Relaxed structures: Bi2O2Se

In Bi2O2Se, every Se atom was replaced by S or Te. Each began in the structure of Bi2O2Se, and the atoms and the lattice relaxed within its symmetry.

Bi2O2S (R-3m), unstable to distortion according to a learned potential, relaxed in PBE+D3(BJ) (VASP):
{"group": "R-3m", "cell": {"a": 3.75, "c": 23.887}, "sites": [["Bi", "6c", 0, 0, 0.0842], ["O", "6c", 0, 0, 0.2826], ["S", "3b", 0, 0, 0.5]]}

Bi2O2Te (R-3m), unstable to distortion according to a learned potential, relaxed in PBE+D3(BJ) (VASP):
{"group": "R-3m", "cell": {"a": 3.853, "c": 25.128}, "sites": [["Bi", "6c", 0, 0, 0.0745], ["O", "6c", 0, 0, 0.2858], ["Te", "3b", 0, 0, 0.5]]}

Bi2O2Te (R-3m), held on the lattice of Bi2O2Se, relaxed in PBE+D3(BJ) (VASP):
{"group": "R-3m", "cell": {"a": 3.789, "c": 24.373}, "sites": [["Bi", "6c", 0, 0, 0.0727], ["O", "6c", 0, 0, 0.29], ["Te", "3b", 0, 0, 0.5]]}
